Relaxed structures: Fe2Si

In Fe2Si, one Fe atom in 18 (13-fold site) was replaced by Co, Cu or Os. All runs used one cell of 27 atoms, in which the atoms and the lattice relaxed.

Fe2Si (P-62m), spin-polarized, relaxed in PBEsol:
{"group": "P-62m", "cell": {"a": 6.415, "c": 2.8}, "sites": [["Fe", "3f", 0, 0.618, 0], ["Fe", "3g", 0, 0.2816, 0.5], ["Si", "1a", 0, 0, 0], ["Si", "2d", "1/3", "2/3", 0.5]]}

Fe2Si (P-62m), spin-polarized, relaxed in HSE06:
{"group": "P-62m", "cell": {"a": 6.353, "c": 3.082}, "sites": [["Fe", "3f", 0, 0.5947, 0], ["Fe", "3g", 0, 0.2619, 0.5], ["Si", "1a", 0, 0, 0], ["Si", "2d", "1/3", "2/3", 0.5]]}

Co substituting for Fe (13-fold site) in Fe2Si (P-62m), 1 in 18, spin-polarized, relaxed in r2SCAN:
{"group": "Amm2", "cell": {"a": 8.801, "b": 11.105, "c": 6.343}, "sites": [["Co", "2a", 0, 0, 0.4], ["Fe", "2b", 0.5, 0, 0.7334], ["Fe", "4c", 0.1664, 0, 0.7358], ["Fe", "4c", 0.3302, 0, 0.3992], ["Fe", "4d", 0, 0.1858, 0.8008], ["Fe", "4e", 0.5, 0.1374, 0.1338], ["Fe", "8f", 0.1683, 0.1402, 0.1337], ["Fe", "8f", 0.332, 0.19, 0.7974], ["Si", "2a", 0, 0, 0.0185], ["Si", "4c", 0.3333, 0, 0.0096], ["Si", "4e", 0.5, 0.1677, 0.4955], ["Si", "8f", 0.1619, 0.1663, 0.4936]]}

Co substituting for Fe (13-fold site) in Fe2Si (P-62m), 1 in 18, spin-polarized, relaxed in PBEsol (doubtful: it relaxed to a cell whose proportions differ from the given one's by over 8%):
{"group": "Amm2", "cell": {"a": 8.068, "b": 11.285, "c": 6.472}, "sites": [["Co", "2a", 0, 0, 0.3754], ["Fe", "2b", 0.5, 0, 0.7122], ["Fe", "4c", 0.1647, 0, 0.7138], ["Fe", "4c", 0.3298, 0, 0.3784], ["Fe", "4d", 0, 0.1882, 0.8121], ["Fe", "4e", 0.5, 0.1455, 0.1426], ["Fe", "8f", 0.1669, 0.1464, 0.1429], ["Fe", "8f", 0.3327, 0.1881, 0.8111], ["Si", "2a", 0, 0, 0.0064], ["Si", "4c", 0.3332, 0, 0.0029], ["Si", "4e", 0.5, 0.1659, 0.4983], ["Si", "8f", 0.1625, 0.165, 0.4984]]}

Co substituting for Fe (13-fold site) in Fe2Si (P-62m), 1 in 18, spin-polarized, relaxed in HSE06:
{"group": "Amm2", "cell": {"a": 9.03, "b": 11.226, "c": 6.4}, "sites": [["Co", "2a", 0, 0, 0.4164], ["Fe", "2b", 0.5, 0, 0.7319], ["Fe", "4c", 0.1628, 0, 0.7399], ["Fe", "4c", 0.3255, 0, 0.4001], ["Fe", "4d", 0, 0.1795, 0.7972], ["Fe", "4e", 0.5, 0.1369, 0.1338], ["Fe", "8f", 0.1739, 0.1352, 0.1376], ["Fe", "8f", 0.3332, 0.1965, 0.7906], ["Si", "2a", 0, 0, 0.029], ["Si", "4c", 0.339, 0, 0.0029], ["Si", "4e", 0.5, 0.1655, 0.4948], ["Si", "8f", 0.1584, 0.1713, 0.4932]]}

Cu substituting for Fe (13-fold site) in Fe2Si (P-62m), 1 in 18, spin-polarized, relaxed in r2SCAN:
{"group": "Amm2", "cell": {"a": 8.875, "b": 11.054, "c": 6.353}, "sites": [["Cu", "2a", 0, 0, 0.3832], ["Fe", "2b", 0.5, 0, 0.7259], ["Fe", "4c", 0.1672, 0, 0.7267], ["Fe", "4c", 0.33, 0, 0.3842], ["Fe", "4d", 0, 0.1995, 0.8091], ["Fe", "4e", 0.5, 0.1345, 0.1339], ["Fe", "8f", 0.1691, 0.1351, 0.1356], ["Fe", "8f", 0.3332, 0.2001, 0.81], ["Si", "2a", 0, 0, 0.9933], ["Si", "4c", 0.3338, 0, 0.9932], ["Si", "4e", 0.5, 0.1647, 0.5024], ["Si", "8f", 0.1642, 0.1659, 0.5041]]}

Cu substituting for Fe (13-fold site) in Fe2Si (P-62m), 1 in 18, spin-polarized, relaxed in PBEsol:
{"group": "Amm2", "cell": {"a": 8.362, "b": 11.178, "c": 6.41}, "sites": [["Cu", "2a", 0, 0, 0.3765], ["Fe", "2b", 0.5, 0, 0.7171], ["Fe", "4c", 0.1683, 0, 0.7156], ["Fe", "4c", 0.3289, 0, 0.3836], ["Fe", "4d", 0, 0.191, 0.8067], ["Fe", "4e", 0.5, 0.141, 0.1415], ["Fe", "8f", 0.1672, 0.1405, 0.1421], ["Fe", "8f", 0.3339, 0.1904, 0.8103], ["Si", "2a", 0, 0, 0.9946], ["Si", "4c", 0.3334, 0, 0.0001], ["Si", "4e", 0.5, 0.1667, 0.5], ["Si", "8f", 0.1645, 0.1691, 0.5016]]}

Cu substituting for Fe (13-fold site) in Fe2Si (P-62m), 1 in 18, spin-polarized, relaxed in HSE06:
{"group": "Amm2", "cell": {"a": 8.921, "b": 11.176, "c": 6.526}, "sites": [["Cu", "2a", 0, 0, 0.3868], ["Fe", "2b", 0.5, 0, 0.7195], ["Fe", "4c", 0.1693, 0, 0.7288], ["Fe", "4c", 0.3312, 0, 0.3703], ["Fe", "4d", 0, 0.2049, 0.8141], ["Fe", "4e", 0.5, 0.1356, 0.1369], ["Fe", "8f", 0.1697, 0.1353, 0.1335], ["Fe", "8f", 0.3339, 0.2083, 0.8122], ["Si", "2a", 0, 0, 0.9883], ["Si", "4c", 0.3371, 0, 0.9848], ["Si", "4e", 0.5, 0.1617, 0.5077], ["Si", "8f", 0.1678, 0.1615, 0.5093]]}

Os substituting for Fe (13-fold site) in Fe2Si (P-62m), 1 in 18, spin-polarized, relaxed in r2SCAN:
{"group": "Amm2", "cell": {"a": 8.885, "b": 11.119, "c": 6.391}, "sites": [["Fe", "2b", 0.5, 0, 0.7323], ["Fe", "4c", 0.17, 0, 0.7414], ["Fe", "4c", 0.3338, 0, 0.4009], ["Fe", "4d", 0, 0.1867, 0.7977], ["Fe", "4e", 0.5, 0.1394, 0.1374], ["Fe", "8f", 0.171, 0.14, 0.1296], ["Fe", "8f", 0.3335, 0.1889, 0.7972], ["Os", "2a", 0, 0, 0.3992], ["Si", "2a", 0, 0, 0.0147], ["Si", "4c", 0.3379, 0, 0.0119], ["Si", "4e", 0.5, 0.1681, 0.4961], ["Si", "8f", 0.1682, 0.1675, 0.494]]}

Os substituting for Fe (13-fold site) in Fe2Si (P-62m), 1 in 18, spin-polarized, relaxed in PBEsol (doubtful: it relaxed to a cell whose proportions differ from the given one's by over 8%):
{"group": "Amm2", "cell": {"a": 8.049, "b": 11.388, "c": 6.513}, "sites": [["Fe", "2b", 0.5, 0, 0.7127], ["Fe", "4c", 0.1697, 0, 0.7187], ["Fe", "4c", 0.3347, 0, 0.3769], ["Fe", "4d", 0, 0.1863, 0.8105], ["Fe", "4e", 0.5, 0.1487, 0.1424], ["Fe", "8f", 0.1688, 0.1486, 0.14], ["Fe", "8f", 0.3354, 0.1871, 0.8117], ["Os", "2a", 0, 0, 0.3795], ["Si", "2a", 0, 0, 0.003], ["Si", "4c", 0.336, 0, 0.0077], ["Si", "4e", 0.5, 0.1645, 0.4971], ["Si", "8f", 0.1713, 0.1669, 0.4978]]}
